Relaxed structures: TaWCo6

Biaxial strain was applied to TaWCo6 in the (001) plane. Positive strain is tensile. The atoms and the rest of the lattice relaxed, so that the only stress is the imposed one.

TaWCo6 (P4/mmm), -0.8% biaxial strain in the (001) plane, relaxed in r2SCAN (VASP):
{"group": "P4/mmm", "cell": {"a": 3.552, "c": 7.216}, "sites": [["Co", "1a", 0, 0, 0], ["Co", "1b", 0, 0, 0.5], ["Co", "4i", 0, 0.5, 0.2559], ["Ta", "1c", 0.5, 0.5, 0], ["W", "1d", 0.5, 0.5, 0.5]]}

TaWCo6 (P4/mmm), -0.8% biaxial strain in the (001) plane, relaxed in PBEsol (VASP):
{"group": "P4/mmm", "cell": {"a": 3.539, "c": 7.189}, "sites": [["Co", "1a", 0, 0, 0], ["Co", "1b", 0, 0, 0.5], ["Co", "4i", 0, 0.5, 0.2558], ["Ta", "1c", 0.5, 0.5, 0], ["W", "1d", 0.5, 0.5, 0.5]]}

TaWCo6 (P4/mmm), +0.8% biaxial strain in the (001) plane, relaxed in r2SCAN (VASP):
{"group": "P4/mmm", "cell": {"a": 3.61, "c": 7.108}, "sites": [["Co", "1a", 0, 0, 0], ["Co", "1b", 0, 0, 0.5], ["Co", "4i", 0, 0.5, 0.2561], ["Ta", "1c", 0.5, 0.5, 0], ["W", "1d", 0.5, 0.5, 0.5]]}

TaWCo6 (P4/mmm), +0.8% biaxial strain in the (001) plane, relaxed in PBEsol (VASP):
{"group": "P4/mmm", "cell": {"a": 3.596, "c": 7.083}, "sites": [["Co", "1a", 0, 0, 0], ["Co", "1b", 0, 0, 0.5], ["Co", "4i", 0, 0.5, 0.2559], ["Ta", "1c", 0.5, 0.5, 0], ["W", "1d", 0.5, 0.5, 0.5]]}

TaWCo6 (P4/mmm), +1.6% biaxial strain in the (001) plane, relaxed in r2SCAN (VASP):
{"group": "P4/mmm", "cell": {"a": 3.638, "c": 7.055}, "sites": [["Co", "1a", 0, 0, 0], ["Co", "1b", 0, 0, 0.5], ["Co", "4i", 0, 0.5, 0.2562], ["Ta", "1c", 0.5, 0.5, 0], ["W", "1d", 0.5, 0.5, 0.5]]}

TaWCo6 (P4/mmm), +1.6% biaxial strain in the (001) plane, relaxed in PBEsol (VASP):
{"group": "P4/mmm", "cell": {"a": 3.624, "c": 7.029}, "sites": [["Co", "1a", 0, 0, 0], ["Co", "1b", 0, 0, 0.5], ["Co", "4i", 0, 0.5, 0.256], ["Ta", "1c", 0.5, 0.5, 0], ["W", "1d", 0.5, 0.5, 0.5]]}

TaWCo6 (P4/mmm), +1.6% biaxial strain in the (001) plane, other dimensions held, relaxed in r2SCAN (VASP):
{"group": "P4/mmm", "cell": {"a": 3.638, "c": 7.162}, "sites": [["Co", "1a", 0, 0, 0], ["Co", "1b", 0, 0, 0.5], ["Co", "4i", 0, 0.5, 0.2565], ["Ta", "1c", 0.5, 0.5, 0], ["W", "1d", 0.5, 0.5, 0.5]]}

TaWCo6 (P4/mmm), +1.6% biaxial strain in the (001) plane, other dimensions held, relaxed in PBEsol (VASP):
{"group": "P4/mmm", "cell": {"a": 3.624, "c": 7.136}, "sites": [["Co", "1a", 0, 0, 0], ["Co", "1b", 0, 0, 0.5], ["Co", "4i", 0, 0.5, 0.2564], ["Ta", "1c", 0.5, 0.5, 0], ["W", "1d", 0.5, 0.5, 0.5]]}
